Relaxed structures: AlB2N3

In AlB2N3, every B atom was replaced by Ga or In. Each began in the structure of AlB2N3, and the atoms and the lattice relaxed within its symmetry.

AlB2N3 (Cc), relaxed in LDA (SIESTA):
{"group": "Cc", "cell": {"a": 4.612, "b": 8.008, "c": 5.827, "beta": 104.23}, "sites": [["Al", "4a", 0.2194, 0.0877, 0.4112], ["B", "4a", 0.2491, 0.4258, 0.5162], ["B", "4a", 0.2592, 0.2439, 0.0144], ["N", "4a", 0.0623, 0.2792, 0.4982], ["N", "4a", 0.0854, 0.0921, 0.0631], ["N", "4a", 0.126, 0.4081, 0.001]]}

AlGa2N3 (Cc), relaxed in LDA (SIESTA):
{"group": "Cc", "cell": {"a": 5.42, "b": 9.386, "c": 5.422, "beta": 109.49}, "sites": [["Al", "4a", 0.2711, 0.4177, 0.0623], ["Ga", "4a", 0.2702, 0.0835, 0.0617], ["Ga", "4a", 0.2707, 0.2514, 0.5616], ["N", "4a", 0.3901, 0.4212, 0.43], ["N", "4a", 0.3925, 0.2546, 0.94], ["N", "4a", 0.4041, 0.0838, 0.4404]]}

AlIn2N3 (Cc), relaxed in r2SCAN (VASP):
{"group": "Cc", "cell": {"a": 5.844, "b": 10.193, "c": 5.806, "beta": 108.81}, "sites": [["Al", "4a", 0.2306, 0.079, 0.4403], ["In", "4a", 0.2287, 0.2432, 0.9387], ["In", "4a", 0.2311, 0.4161, 0.4388], ["N", "4a", 0.0722, 0.4146, 0.048], ["N", "4a", 0.1144, 0.232, 0.5478], ["N", "4a", 0.1244, 0.0657, 0.0905]]}

AlIn2N3 (Cc), relaxed in PBEsol (VASP):
{"group": "Cc", "cell": {"a": 5.838, "b": 10.171, "c": 5.805, "beta": 108.92}, "sites": [["Al", "4a", 0.2303, 0.0791, 0.4399], ["In", "4a", 0.2287, 0.2433, 0.9387], ["In", "4a", 0.2311, 0.4161, 0.4388], ["N", "4a", 0.0733, 0.4145, 0.0486], ["N", "4a", 0.1142, 0.2327, 0.5485], ["N", "4a", 0.1238, 0.0661, 0.0896]]}

AlIn2N3 (Cc), relaxed in LDA (SIESTA):
{"group": "Cc", "cell": {"a": 5.802, "b": 10.116, "c": 5.767, "beta": 108.88}, "sites": [["Al", "4a", 0.2302, 0.0791, 0.4398], ["In", "4a", 0.2285, 0.2427, 0.9387], ["In", "4a", 0.2314, 0.4162, 0.439], ["N", "4a", 0.0729, 0.4142, 0.0483], ["N", "4a", 0.1142, 0.2325, 0.5481], ["N", "4a", 0.1241, 0.0656, 0.0902]]}
